Relaxed structures: Mg2SiGeO6

In Mg2SiGeO6, every Ge atom was replaced by Ti or Sn. Each began in the structure of Mg2SiGeO6, and the atoms and the lattice relaxed within its symmetry.

Mg2SiGeO6 (Cm), relaxed in r2SCAN (VASP):
{"group": "Cm", "cell": {"a": 12.61, "b": 2.957, "c": 5.688, "beta": 101.05}, "sites": [["Ge", "2a", 0.0933, 0, 0.7954], ["Mg", "2a", 0.1625, 0.5, 0.3211], ["Mg", "2a", 0.3415, 0, 0.6837], ["O", "2a", 0.0116, 0.5, 0.7399], ["O", "2a", 0.1533, 0, 0.0903], ["O", "2a", 0.1732, 0, 0.577], ["O", "2a", 0.3335, 0.5, 0.4141], ["O", "2a", 0.3491, 0.5, 0.9268], ["O", "2a", 0.4764, 0, 0.2473], ["Si", "2a", 0.4055, 0.5, 0.2043]]}

Mg2SiGeO6 (Cm), relaxed in AM05 (SIESTA):
{"group": "Cm", "cell": {"a": 12.73, "b": 2.988, "c": 5.718, "beta": 100.49}, "sites": [["Ge", "2a", 0.4061, 0.5, 0.203], ["Mg", "2a", 0.1584, 0.5, 0.3155], ["Mg", "2a", 0.339, 0, 0.6793], ["O", "2a", 0.0238, 0.5, 0.7542], ["O", "2a", 0.152, 0, 0.0729], ["O", "2a", 0.1667, 0, 0.5838], ["O", "2a", 0.3259, 0.5, 0.4244], ["O", "2a", 0.3445, 0.5, 0.9093], ["O", "2a", 0.4884, 0, 0.2611], ["Si", "2a", 0.0952, 0, 0.7964]]}

Mg2TiSiO6 (Cm), relaxed in r2SCAN (VASP) (doubtful):
{"group": "Cm", "cell": {"a": 12.842, "b": 3.004, "c": 5.698, "beta": 100.79}, "sites": [["Mg", "2a", 0.159, 0.5, 0.314], ["Mg", "2a", 0.3309, 0, 0.6753], ["O", "2a", 0.0256, 0.5, 0.7547], ["O", "2a", 0.1503, 0, 0.0719], ["O", "2a", 0.1655, 0, 0.5866], ["O", "2a", 0.3232, 0.5, 0.4221], ["O", "2a", 0.3461, 0.5, 0.9089], ["O", "2a", 0.494, 0, 0.2628], ["Si", "2a", 0.0942, 0, 0.7956], ["Ti", "2a", 0.4114, 0.5, 0.2081]]}

Mg2TiSiO6 (Cm), relaxed in PBEsol (VASP):
{"group": "Cm", "cell": {"a": 12.826, "b": 3.012, "c": 5.7, "beta": 100.64}, "sites": [["Mg", "2a", 0.1678, 0.5, 0.3237], ["Mg", "2a", 0.3409, 0, 0.686], ["O", "2a", 0.0062, 0.5, 0.737], ["O", "2a", 0.1537, 0, 0.0895], ["O", "2a", 0.1765, 0, 0.5781], ["O", "2a", 0.3343, 0.5, 0.4146], ["O", "2a", 0.3501, 0.5, 0.9279], ["O", "2a", 0.4759, 0, 0.2466], ["Si", "2a", 0.4065, 0.5, 0.2051], ["Ti", "2a", 0.088, 0, 0.7915]]}

Mg2TiSiO6 (Cm), relaxed in AM05 (SIESTA):
{"group": "Cm", "cell": {"a": 12.88, "b": 3.033, "c": 5.716, "beta": 100.3}, "sites": [["Mg", "2a", 0.1669, 0.5, 0.3223], ["Mg", "2a", 0.3411, 0, 0.6868], ["O", "2a", 0.0073, 0.5, 0.7374], ["O", "2a", 0.1537, 0, 0.0866], ["O", "2a", 0.1761, 0, 0.578], ["O", "2a", 0.3347, 0.5, 0.4164], ["O", "2a", 0.3497, 0.5, 0.9295], ["O", "2a", 0.4763, 0, 0.2464], ["Si", "2a", 0.4066, 0.5, 0.2053], ["Ti", "2a", 0.0875, 0, 0.7912]]}

Mg2SnSiO6 (Cm), relaxed in r2SCAN (VASP) (doubtful):
{"group": "Cm", "cell": {"a": 13.348, "b": 3.04, "c": 5.793, "beta": 99.79}, "sites": [["Mg", "2a", 0.1575, 0.5, 0.3145], ["Mg", "2a", 0.3192, 0, 0.6654], ["O", "2a", 0.0367, 0.5, 0.7712], ["O", "2a", 0.1539, 0, 0.0755], ["O", "2a", 0.1644, 0, 0.588], ["O", "2a", 0.3152, 0.5, 0.4236], ["O", "2a", 0.3461, 0.5, 0.8806], ["O", "2a", 0.4999, 0, 0.2771], ["Si", "2a", 0.099, 0, 0.8038], ["Sn", "2a", 0.4081, 0.5, 0.2003]]}

Mg2SnSiO6 (Cm), relaxed in PBEsol (VASP):
{"group": "Cm", "cell": {"a": 13.356, "b": 3.048, "c": 5.797, "beta": 99.47}, "sites": [["Mg", "2a", 0.1576, 0.5, 0.3144], ["Mg", "2a", 0.3201, 0, 0.6648], ["O", "2a", 0.0359, 0.5, 0.7719], ["O", "2a", 0.1537, 0, 0.0762], ["O", "2a", 0.1646, 0, 0.5869], ["O", "2a", 0.3149, 0.5, 0.4232], ["O", "2a", 0.3464, 0.5, 0.8799], ["O", "2a", 0.4998, 0, 0.2796], ["Si", "2a", 0.0987, 0, 0.804], ["Sn", "2a", 0.4083, 0.5, 0.1991]]}

Mg2SnSiO6 (Cm), relaxed in AM05 (SIESTA):
{"group": "Cm", "cell": {"a": 13.475, "b": 3.076, "c": 5.817, "beta": 98.48}, "sites": [["Mg", "2a", 0.1574, 0.5, 0.313], ["Mg", "2a", 0.3203, 0, 0.6624], ["O", "2a", 0.0367, 0.5, 0.7772], ["O", "2a", 0.1542, 0, 0.0754], ["O", "2a", 0.1642, 0, 0.5851], ["O", "2a", 0.3134, 0.5, 0.4207], ["O", "2a", 0.347, 0.5, 0.877], ["O", "2a", 0.499, 0, 0.2879], ["Si", "2a", 0.099, 0, 0.8057], ["Sn", "2a", 0.4088, 0.5, 0.1955]]}

Mg2TiSiO6 (Cm), held on the lattice of Mg2SiGeO6, relaxed in r2SCAN (VASP):
{"group": "Cm", "cell": {"a": 12.609, "b": 2.957, "c": 5.687, "beta": 101.04}, "sites": [["Mg", "2a", 0.1602, 0.5, 0.3145], ["Mg", "2a", 0.3332, 0, 0.6768], ["O", "2a", 0.0217, 0.5, 0.7532], ["O", "2a", 0.1517, 0, 0.0703], ["O", "2a", 0.165, 0, 0.5854], ["O", "2a", 0.3241, 0.5, 0.425], ["O", "2a", 0.3435, 0.5, 0.9096], ["O", "2a", 0.4962, 0, 0.263], ["Si", "2a", 0.0934, 0, 0.7946], ["Ti", "2a", 0.411, 0.5, 0.2075]]}

Mg2TiSiO6 (Cm), held on the lattice of Mg2SiGeO6, relaxed in PBEsol (VASP):
{"group": "Cm", "cell": {"a": 12.635, "b": 2.966, "c": 5.697, "beta": 100.87}, "sites": [["Mg", "2a", 0.1603, 0.5, 0.3141], ["Mg", "2a", 0.3338, 0, 0.6775], ["O", "2a", 0.0209, 0.5, 0.7524], ["O", "2a", 0.1514, 0, 0.0705], ["O", "2a", 0.1653, 0, 0.5844], ["O", "2a", 0.3243, 0.5, 0.4245], ["O", "2a", 0.3437, 0.5, 0.9113], ["O", "2a", 0.4957, 0, 0.2631], ["Si", "2a", 0.0931, 0, 0.7942], ["Ti", "2a", 0.4115, 0.5, 0.2079]]}

Mg2TiSiO6 (Cm), held on the lattice of Mg2SiGeO6, relaxed in AM05 (SIESTA):
{"group": "Cm", "cell": {"a": 12.732, "b": 2.988, "c": 5.718, "beta": 100.52}, "sites": [["Mg", "2a", 0.16, 0.5, 0.3132], ["Mg", "2a", 0.3338, 0, 0.6787], ["O", "2a", 0.0212, 0.5, 0.7529], ["O", "2a", 0.1519, 0, 0.069], ["O", "2a", 0.165, 0, 0.583], ["O", "2a", 0.3244, 0.5, 0.4241], ["O", "2a", 0.3441, 0.5, 0.9143], ["O", "2a", 0.4945, 0, 0.2625], ["Si", "2a", 0.0932, 0, 0.7942], ["Ti", "2a", 0.4119, 0.5, 0.2083]]}
